Relaxed structures: RbMnTe2

Biaxial strain was applied to RbMnTe2 in the (100) plane. Positive strain is tensile. Indices refer to the conventional cell of the ordered crystal (I-4m2). The atoms and the rest of the lattice relaxed, so that the only stress is the imposed one.

RbMnTe2 (I-4m2), spin-polarized, relaxed in PBE (GPAW):
{"group": "I-4m2", "cell": {"a": 4.366, "c": 14.805}, "sites": [["Mn", "2d", 0, 0.5, 0.75], ["Rb", "2a", 0, 0, 0], ["Te", "4e", 0, 0, 0.3499]]}

RbMnTe2 (I-4m2), +1% biaxial strain in the (100) plane, spin-polarized, relaxed in PBE (GPAW):
{"group": "Imm2", "cell": {"a": 4.331, "b": 4.41, "c": 14.953}, "sites": [["Mn", "2a", 0, 0, 0.251], ["Rb", "2b", 0, 0.5, 0.0002], ["Te", "2b", 0, 0.5, 0.3487], ["Te", "2b", 0, 0.5, 0.6501]]}

RbMnTe2 (I-4m2), +2% biaxial strain in the (100) plane, spin-polarized, relaxed in PBE (GPAW):
{"group": "Imm2", "cell": {"a": 4.297, "b": 4.454, "c": 15.101}, "sites": [["Mn", "2a", 0, 0, 0.252], ["Rb", "2b", 0, 0.5, 0.0004], ["Te", "2b", 0, 0.5, 0.3475], ["Te", "2b", 0, 0.5, 0.6501]]}

RbMnTe2 (I-4m2), +3% biaxial strain in the (100) plane, spin-polarized, relaxed in PBE (GPAW):
{"group": "Imm2", "cell": {"a": 4.267, "b": 4.497, "c": 15.249}, "sites": [["Mn", "2a", 0, 0, 0.2528], ["Rb", "2b", 0, 0.5, 0.0006], ["Te", "2b", 0, 0.5, 0.3464], ["Te", "2b", 0, 0.5, 0.6502]]}

RbMnTe2 (I-4m2), +3% biaxial strain in the (100) plane, other dimensions held, spin-polarized, relaxed in PBE (GPAW):
{"group": "Imm2", "cell": {"a": 4.366, "b": 4.497, "c": 15.249}, "sites": [["Mn", "2a", 0, 0, 0.2515], ["Rb", "2b", 0, 0.5, 0.0006], ["Te", "2b", 0, 0.5, 0.3457], ["Te", "2b", 0, 0.5, 0.6522]]}
